Relaxed structures: SbSBr

In SbSBr, a fraction x of the Sb atoms was replaced by Bi. Every composition used one cell of 12 atoms with 4 of these sites, and the atoms and the lattice relaxed.

SbSBr (started in C2/m), relaxed in HSE06+D3(BJ) (our DFT code):
{"group": "P-1", "cell": {"a": 3.891, "b": 6.198, "c": 7.008, "alpha": 78.04, "beta": 73.92, "gamma": 71.74}, "sites": [["Br", "2i", 0.4208, 0.3025, 0.8562], ["S", "2i", 0.1698, 0.2372, 0.4237], ["Sb", "2i", 0.1449, 0.9725, 0.7398]]}

BiSb3S4Br4 (P1), relaxed in rVV10 (our DFT code):
12
Lattice="6.0026 -2.0047 0.1768 0.8928 2.0126 7.0099 0.001 -8.0163 -0.0099" pbc="T T T"
Br 4.314 -8.036 1.124
Br 4.326 -3.983 1.097
Bi 0.445 0.009 1.718
Sb 0.48 -3.99 1.884
S 1.849 -5.948 3.007
S 1.862 -2.06 3.032
S 5.047 -5.995 4.166
S 5.068 -2.016 4.202
Sb 6.413 -8.025 5.262
Sb 6.456 -3.997 5.319
Br 2.55 0.026 6.076
Br 2.569 -4.036 6.173

BiSb3S4Br4 (P1), relaxed in HSE06+D3(BJ) (our DFT code):
12
Lattice="5.8746 -1.9555 0.1366 0.8331 1.9589 6.7351 0.002 -7.8166 -0.0055" pbc="T T T"
Br 4.21 -7.84 1.072
Br 4.22 -3.891 1.059
Bi 0.404 0.008 1.615
Sb 0.459 -3.892 1.793
S 1.776 -5.798 2.895
S 1.785 -2.014 2.917
S 4.937 -5.854 3.976
S 4.962 -1.966 4.007
Sb 6.24 -7.821 5.041
Sb 6.315 -3.896 5.122
Br 2.465 0.007 5.801
Br 2.484 -3.923 5.898

BiSbS2Br2 (P-1), relaxed in rVV10 (our DFT code):
{"group": "P-1", "cell": {"a": 6.342, "b": 7.391, "c": 8.044, "alpha": 106.22, "beta": 108.5, "gamma": 93.54}, "sites": [["Bi", "2i", 0.0385, 0.7552, 0.1998], ["Br", "2i", 0.2968, 0.139, 0.1079], ["Br", "2i", 0.3007, 0.1302, 0.6076], ["S", "2i", 0.2472, 0.5754, 0.4614], ["S", "2i", 0.2473, 0.5774, 0.9511], ["Sb", "2i", 0.0488, 0.7244, 0.6975]]}

BiSbS2Br2 (P-1), relaxed in HSE06+D3(BJ) (our DFT code):
{"group": "P-1", "cell": {"a": 6.199, "b": 7.109, "c": 7.858, "alpha": 106.35, "beta": 108.47, "gamma": 93.06}, "sites": [["Bi", "2i", 0.0354, 0.7611, 0.2001], ["Br", "2i", 0.2986, 0.1429, 0.1091], ["Br", "2i", 0.3024, 0.1327, 0.61], ["S", "2i", 0.2432, 0.5759, 0.9491], ["S", "2i", 0.2444, 0.5743, 0.4612], ["Sb", "2i", 0.0501, 0.7258, 0.6975]]}

BiSbS2Br2 (P-1), relaxed in LDA (CP2K):
{"group": "P-1", "cell": {"a": 6.136, "b": 7.149, "c": 7.847, "alpha": 106.05, "beta": 108.67, "gamma": 93.68}, "sites": [["Bi", "2i", 0.0494, 0.7557, 0.2008], ["Br", "2i", 0.3011, 0.139, 0.1111], ["Br", "2i", 0.3042, 0.1328, 0.6084], ["S", "2i", 0.253, 0.5761, 0.9514], ["S", "2i", 0.2537, 0.5751, 0.4633], ["Sb", "2i", 0.0494, 0.7308, 0.6971]]}

Bi3SbS4Br4 (P1), relaxed in rVV10 (our DFT code):
12
Lattice="6.0072 -2.0177 0.2437 0.9679 2.0246 7.0892 -0.0003 -8.0726 -0.0073" pbc="T T T"
Br 4.361 -8.023 1.041
Br 4.345 -4.08 1.082
Bi 0.535 -4.035 1.827
Sb 0.577 0.017 1.978
S 1.907 -1.947 3.04
S 1.922 -6.118 3.062
S 5.05 -1.989 4.238
S 5.061 -6.077 4.275
Bi 6.397 -4.037 5.5
Bi 6.455 -8.068 5.562
Br 2.612 -4.002 6.126
Br 2.626 -0.035 6.223

Bi3SbS4Br4 (P1), relaxed in HSE06+D3(BJ) (our DFT code):
12
Lattice="5.8564 -1.9697 0.2159 0.9193 1.9717 6.8367 -0.0011 -7.8825 -0.0009" pbc="T T T"
Br 4.242 -7.832 1.015
Br 4.232 -3.99 1.056
Bi 0.52 -3.948 1.744
Sb 0.563 0.015 1.89
S 1.833 -1.897 2.937
S 1.849 -5.984 2.968
S 4.937 -5.941 4.1
S 4.918 -1.939 4.057
Bi 6.203 -3.939 5.297
Bi 6.28 -7.881 5.384
Br 2.527 -3.91 5.881
Br 2.545 -0.036 5.981

BiSBr (P-1), relaxed in r2SCAN+D3(BJ) (our DFT code):
{"group": "P-1", "cell": {"a": 4.002, "b": 6.366, "c": 7.355, "alpha": 76.22, "beta": 74.22, "gamma": 71.68}, "sites": [["Bi", "2i", 0.1526, 0.9554, 0.7397], ["Br", "2i", 0.4213, 0.2908, 0.8667], ["S", "2i", 0.1653, 0.2462, 0.4233]]}

BiSBr (started in P-1), relaxed in rVV10 (our DFT code):
{"group": "C2/m", "cell": {"a": 12.033, "b": 4.052, "c": 8.5, "beta": 123.67}, "sites": [["Bi", "4i", 0.1558, 0, 0.2585], ["Br", "4i", 0.0822, 0.5, 0.8692], ["S", "4i", 0.1615, 0, 0.577]]}

BiSBr (P-1), relaxed in HSE06+D3(BJ) (our DFT code):
{"group": "P-1", "cell": {"a": 3.956, "b": 6.18, "c": 7.229, "alpha": 94.28, "beta": 105.85, "gamma": 108.66}, "sites": [["Bi", "2i", 0.1001, 0.9437, 0.2559], ["Br", "2i", 0.2849, 0.7038, 0.8663], ["S", "2i", 0.4129, 0.2516, 0.5743]]}

BiSBr (started in P-1), relaxed in LDA (CP2K):
{"group": "C2/m", "cell": {"a": 11.637, "b": 3.953, "c": 8.233, "beta": 123.42}, "sites": [["Bi", "4i", 0.157, 0, 0.256], ["Br", "4i", 0.0836, 0.5, 0.8679], ["S", "4i", 0.1578, 0, 0.5754]]}
